Relaxed structures: SnSi3

In SnSi3, one Si atom in 21 (next to 3 Si and 1 Sn) was replaced by Co, Ge or Sb. All runs used one cell of 28 atoms, in which the atoms and the lattice relaxed.

Co substituting for Si (next to 3 Si and 1 Sn) in SnSi3 (R3m), 1 in 21, spin-polarized, relaxed in PBEsol (VASP):
{"group": "R3", "cell": {"a": 10.6, "c": 19.684}, "sites": [["Co", "3a", 0, 0, 0.7334], ["Si", "3a", 0, 0, 0.259], ["Si", "3a", 0, 0, 0.3766], ["Si", "9b", 0.044, 0.2346, 0.0413], ["Si", "9b", 0.0459, 0.2307, 0.9219], ["Si", "9b", 0.0483, 0.2401, 0.4091], ["Si", "9b", 0.139, 0.7113, 0.7437], ["Si", "9b", 0.1449, 0.7122, 0.2622], ["Si", "9b", 0.1515, 0.7122, 0.3814], ["Sn", "3a", 0, 0, 0.856], ["Sn", "9b", 0.0457, 0.2373, 0.5403], ["Sn", "9b", 0.1407, 0.713, 0.8751]]}

Ge substituting for Si (next to 3 Si and 1 Sn) in SnSi3 (R3m), 1 in 21, relaxed in PBEsol (VASP):
{"group": "R3", "cell": {"a": 10.69, "c": 19.88}, "sites": [["Ge", "3a", 0, 0, 0.256], ["Si", "3a", 0, 0, 0.6252], ["Si", "3a", 0, 0, 0.7432], ["Si", "9b", 0.0467, 0.8095, 0.9232], ["Si", "9b", 0.0481, 0.8092, 0.41], ["Si", "9b", 0.0486, 0.8067, 0.2923], ["Si", "9b", 0.142, 0.4284, 0.6251], ["Si", "9b", 0.1422, 0.4276, 0.7429], ["Si", "9b", 0.1432, 0.4295, 0.256], ["Sn", "3a", 0, 0, 0.1235], ["Sn", "9b", 0.0477, 0.8099, 0.7926], ["Sn", "9b", 0.1432, 0.4286, 0.1253]]}

Sb substituting for Si (next to 3 Si and 1 Sn) in SnSi3 (R3m), 1 in 21, relaxed in PBEsol (VASP):
{"group": "R3", "cell": {"a": 10.768, "c": 19.892}, "sites": [["Sb", "3a", 0, 0, 0.744], ["Si", "3a", 0, 0, 0.2566], ["Si", "3a", 0, 0, 0.3748], ["Si", "9b", 0.0436, 0.2331, 0.4111], ["Si", "9b", 0.0453, 0.2385, 0.0418], ["Si", "9b", 0.0498, 0.2439, 0.9242], ["Si", "9b", 0.1261, 0.7197, 0.3726], ["Si", "9b", 0.1421, 0.7161, 0.2557], ["Si", "9b", 0.144, 0.7102, 0.7424], ["Sn", "3a", 0, 0, 0.886], ["Sn", "9b", 0.0491, 0.238, 0.5419], ["Sn", "9b", 0.144, 0.7136, 0.8731]]}
